Computed properties of Fe2ZrGa2 (I4/mmm)

This crystal was modelled from Fe2ZrSi2 (I4/mmm) by replacing Si by Ga.

GPAW relaxed the cell in PBEsol, with GPAW's PBE PAW data sets, plane waves to 550 eV, Gaussian smearing of 0.1 eV. That geometry also served for r2SCAN (VASP). A copy was also relaxed with the machine-learned potential PET-OMat-S.

Computing times, on virtual CPUs of a shared Intel Xeon server
Method | k-points | One run
PBEsol (GPAW) | 10×10×10 | 2.6 min on 6 CPUs
r2SCAN (VASP) | 10×10×10 | not given
PET-OMat-S | n/a | under 1 s on 1 CPU
One run is the wall time to compute the 5-atom cell from scratch, at fixed geometry with those k-points, plus any analysis of its bands, orbitals and charges, which differs between methods.

The cell's proportions changed by 24% as it relaxed. A machine-learned potential finds that this structure, once disturbed, distorts and gains at least 24 meV per atom. The density of states is a broadened average over interpolated bands, and can be 20% or more from the value at the Fermi level itself. Bulk Fe2ZrGa2 was computed with parallel spins. At its relaxed geometry under PBEsol, the lower of two antiparallel starts ends within 15 meV per magnetic atom, so the true order is left open.

The crystal is tetragonal (I4/mmm). Its primitive cell in JSON:
{"lattice_angstrom": [[3.6665, 0.0, 0.0], [0.0, 3.6665, 0.0], [1.8332, 1.8332, 5.5437]], "species": ["Ga", "Ga", "Fe", "Fe", "Zr"], "fractional": [[0.6092, 0.6092, 0.7816], [0.3908, 0.3908, 0.2184], [0.75, 0.25, 0.5], [0.25, 0.75, 0.5], [0.0, 0.0, 0.0]]}

Property | Method and value
Formation energy (eV/atom) | PBEsol gives −0.279, PET-OMat-S gives −0.256
Spin moment per atom (μB) | PBEsol gives 0.81, r2SCAN gives 0.94
Volume per atom (Å³) | PBEsol gives 14.90, PET-OMat-S gives 15.42
Density of states at E_F (states/eV per atom) | PBEsol gives 0.59, r2SCAN gives 0.61

It has no band gap in PBEsol, and the states at the Fermi level are mainly Fe d and Zr d.

At 0 K, PET-OMat-S finds it unstable against strain.